Relaxed structures: WMo5

A uniaxial stress strained WMo5 along [100]. Positive strain is tensile. Indices refer to the conventional cell of the ordered crystal (P2/m). On the cubic axes of the simpler crystal in which Mo and W aren't told apart, [100] is of the type <111>. The atoms and the rest of the lattice relaxed, so that the only stress is the imposed one.

WMo5 (P2/m), -0.5% uniaxial strain along [100], relaxed in PBEsol (VASP):
{"group": "P2/m", "cell": {"a": 2.703, "b": 4.445, "c": 7.687, "beta": 90.08}, "sites": [["Mo", "1g", 0.5, 0, 0.5], ["Mo", "2m", 0.1643, 0, 0.1671], ["Mo", "2n", 0.167, 0.5, 0.6662], ["W", "1e", 0.5, 0.5, 0]]}

WMo5 (P2/m), -1% uniaxial strain along [100], relaxed in PBEsol (VASP):
{"group": "P2/m", "cell": {"a": 2.69, "b": 4.453, "c": 7.698, "beta": 90.08}, "sites": [["Mo", "1g", 0.5, 0, 0.5], ["Mo", "2m", 0.1643, 0, 0.1671], ["Mo", "2n", 0.167, 0.5, 0.6662], ["W", "1e", 0.5, 0.5, 0]]}

WMo5 (P2/m), -1.5% uniaxial strain along [100], relaxed in PBEsol (VASP):
{"group": "P2/m", "cell": {"a": 2.676, "b": 4.46, "c": 7.71, "beta": 90.07}, "sites": [["Mo", "1g", 0.5, 0, 0.5], ["Mo", "2m", 0.1642, 0, 0.1671], ["Mo", "2n", 0.167, 0.5, 0.6663], ["W", "1e", 0.5, 0.5, 0]]}

WMo5 (P2/m), -1.5% uniaxial strain along [100], other dimensions held, relaxed in PBEsol (VASP):
{"group": "P2/m", "cell": {"a": 2.676, "b": 4.437, "c": 7.675, "beta": 90.08}, "sites": [["Mo", "1g", 0.5, 0, 0.5], ["Mo", "2m", 0.1642, 0, 0.1671], ["Mo", "2n", 0.167, 0.5, 0.6662], ["W", "1e", 0.5, 0.5, 0]]}
